Relaxed structures: TaWCo3

In TaWCo3, every Ta atom was replaced by Ti, Mn, Nb or Mo. Each began in the structure of TaWCo3, and the atoms and the lattice relaxed within its symmetry.

TaWCo3 (Cc), relaxed in PBEsol:
{"group": "Cc", "cell": {"a": 5.233, "b": 8.206, "c": 6.418, "beta": 113.89}, "sites": [["Co", "4a", 0.0074, 0.4278, 0.7143], ["Co", "4a", 0.2636, 0.3737, 0.4983], ["Co", "4a", 0.2927, 0.1825, 0.7902], ["Ta", "4a", 0.0804, 0.05, 0.4006], ["W", "4a", 0.1689, 0.3013, 0.0966]]}

TiWCo3 (Cc), relaxed in r2SCAN:
{"group": "Cc", "cell": {"a": 5.249, "b": 8.139, "c": 6.352, "beta": 114.06}, "sites": [["Co", "4a", 0.2447, 0.0691, 0.7866], ["Co", "4a", 0.456, 0.1761, 0.2146], ["Co", "4a", 0.4848, 0.3737, 0.4996], ["Ti", "4a", 0.0733, 0.2011, 0.4033], ["W", "4a", 0.1781, 0.4512, 0.0959]]}

NbWCo3 (Cc), relaxed in r2SCAN:
{"group": "Cc", "cell": {"a": 5.277, "b": 8.238, "c": 6.435, "beta": 114.18}, "sites": [["Co", "4a", 0.0092, 0.4265, 0.7134], ["Co", "4a", 0.2638, 0.3743, 0.4981], ["Co", "4a", 0.2944, 0.1815, 0.7913], ["Nb", "4a", 0.0801, 0.0491, 0.4021], ["W", "4a", 0.1656, 0.3001, 0.095]]}

MoWCo3 (Cc), relaxed in r2SCAN:
{"group": "Cc", "cell": {"a": 5.122, "b": 8.166, "c": 6.406, "beta": 113.44}, "sites": [["Co", "4a", 0.2488, 0.0715, 0.7873], ["Co", "4a", 0.4607, 0.1784, 0.2124], ["Co", "4a", 0.4829, 0.3749, 0.5], ["Mo", "4a", 0.0716, 0.1938, 0.3982], ["W", "4a", 0.1729, 0.4445, 0.1021]]}

MnWCo3 (Cc), held on the lattice of TaWCo3, spin-polarized, relaxed in PBEsol:
{"group": "Cc", "cell": {"a": 5.233, "b": 8.206, "c": 6.418, "beta": 113.89}, "sites": [["Co", "4a", 0.2719, 0.3807, 0.503], ["Co", "4a", 0.2922, 0.1823, 0.7875], ["Co", "4a", 0.4936, 0.0728, 0.2089], ["Mn", "4a", 0.0834, 0.0558, 0.3998], ["W", "4a", 0.1721, 0.3041, 0.1008]]}

MnWCo3 (Cc), held on the lattice of TaWCo3, spin-polarized, relaxed in r2SCAN (doubtful):
{"group": "Cc", "cell": {"a": 5.266, "b": 8.239, "c": 6.431, "beta": 114.14}, "sites": [["Co", "4a", 0.0087, 0.43, 0.7249], ["Co", "4a", 0.2532, 0.3771, 0.4996], ["Co", "4a", 0.2816, 0.1892, 0.7754], ["Mn", "4a", 0.0929, 0.0515, 0.3984], ["W", "4a", 0.1767, 0.2966, 0.1017]]}
